Relaxed structures: RbVCrO6

Hydrostatic pressure was applied to RbVCrO6. The atoms and the lattice relaxed at each pressure.

RbVCrO6 (Imma), at 2 GPa, relaxed in LDA:
{"group": "Imma", "cell": {"a": 6.758, "b": 6.842, "c": 9.631}, "sites": [["Cr", "4d", 0.25, 0.25, 0.75], ["O", "4e", 0, 0.25, 0.4373], ["O", "4e", 0, 0.25, 0.8083], ["O", "16j", 0.188, 0.0675, 0.6269], ["Rb", "4e", 0, 0.25, 0.1275], ["V", "4b", 0, 0, 0.5]]}

RbVCrO6 (Imma), at 4 GPa, relaxed in LDA:
{"group": "Imma", "cell": {"a": 6.729, "b": 6.81, "c": 9.588}, "sites": [["Cr", "4d", 0.25, 0.25, 0.75], ["O", "4e", 0, 0.25, 0.4362], ["O", "4e", 0, 0.25, 0.8088], ["O", "16j", 0.1889, 0.0667, 0.6268], ["Rb", "4e", 0, 0.25, 0.127], ["V", "4b", 0, 0, 0.5]]}

RbVCrO6 (Imma), at 6 GPa, relaxed in LDA:
{"group": "Imma", "cell": {"a": 6.703, "b": 6.779, "c": 9.546}, "sites": [["Cr", "4d", 0.25, 0.25, 0.75], ["O", "4e", 0, 0.25, 0.4352], ["O", "4e", 0, 0.25, 0.8094], ["O", "16j", 0.1897, 0.066, 0.6267], ["Rb", "4e", 0, 0.25, 0.1265], ["V", "4b", 0, 0, 0.5]]}
